Computed properties of KMnCO3F (P-6m2)

KMnCO3F was derived from KCdCO3F (P-6m2) by replacing Cd by Mn.

Structure relaxed by r2SCAN in the program VASP. Relaxed separately: LDA (VASP) and the machine-learned potential PET-OMat-S.

Computing times, on virtual CPUs of a shared server
Method | k-points | One run
r2SCAN (VASP) | 8×8×8 | 6.2 min on 2 CPUs
LDA (VASP) | 8×8×8 | 4.2 min on 1 CPU
r2SCAN+rVV10 (VASP) | 8×8×8 | 10 min on 2 CPUs
PET-OMat-S | n/a | under 1 s on 1 CPU
One run is the wall time to compute the 7-atom cell from scratch, at fixed geometry with those k-points, plus any analysis of its bands, orbitals and charges, which differs between methods.

A machine-learned potential finds that this structure, once disturbed, distorts and gains at least 62 meV per atom. The formation energy's elemental references include diamond-cubic C and antiferromagnetic fcc Mn. Bulk KMnCO3F was computed with parallel spins. At its relaxed geometry under LDA, the lower of two antiparallel starts ends about 65 meV per magnetic atom lower, so the moment, gap and stability given are not the ground state's.

The crystal is hexagonal, P-6m2 (No. 187), with a = 4.999 Å, c = 4.211 Å. Its sites are C 1d (1/3, 2/3, 1/2); O 3k (0.1850, 0.3699, 1/2); F 1e (2/3, 1/3, 0); K 1a (0, 0, 0); Mn 1f (2/3, 1/3, 1/2). C has 3 O at 1.28 Å.

Property | Method and value
Band gap (eV) | r2SCAN gives 2.88, LDA gives 1.29
Formation energy (eV/atom) | r2SCAN gives −2.070, LDA gives −1.895
Spin moment per atom (μB) | r2SCAN gives 0.71, LDA gives 0.71
Volume per atom (Å³) | r2SCAN gives 13.02, LDA gives 12.27, PET-OMat-S gives 13.66
Harmonic-mean electron mass (m_e) | r2SCAN gives 0.502, LDA gives 2.529

In r2SCAN the valence edge is mainly Mn d; the conduction edge is mainly Mn s.

At 0 K, PET-OMat-S finds it unstable, with imaginary vibration at the zone centre (down to 236i cm⁻¹).